Relaxed structures: MoGeSi

In MoGeSi, every Mo atom was replaced by V, Ta or W. Each began in the structure of MoGeSi, and the atoms and the lattice relaxed within its symmetry.

MoGeSi (I4mm), relaxed in rVV10 (VASP):
{"group": "I4mm", "cell": {"a": 3.3, "c": 8.156}, "sites": [["Ge", "2a", 0, 0, 0.3352], ["Mo", "2a", 0, 0, 0.0042], ["Si", "2a", 0, 0, 0.6606]]}

WGeSi (I4mm), relaxed in rVV10 (VASP):
{"group": "I4mm", "cell": {"a": 3.308, "c": 8.151}, "sites": [["Ge", "2a", 0, 0, 0.3345], ["Si", "2a", 0, 0, 0.6614], ["W", "2a", 0, 0, 0.0041]]}

TaGeSi (I4mm), held on the lattice of MoGeSi, relaxed in PBE (GPAW):
{"group": "I4mm", "cell": {"a": 3.277, "c": 8.086}, "sites": [["Ge", "2a", 0, 0, 0.3321], ["Si", "2a", 0, 0, 0.6659], ["Ta", "2a", 0, 0, 0.002]]}
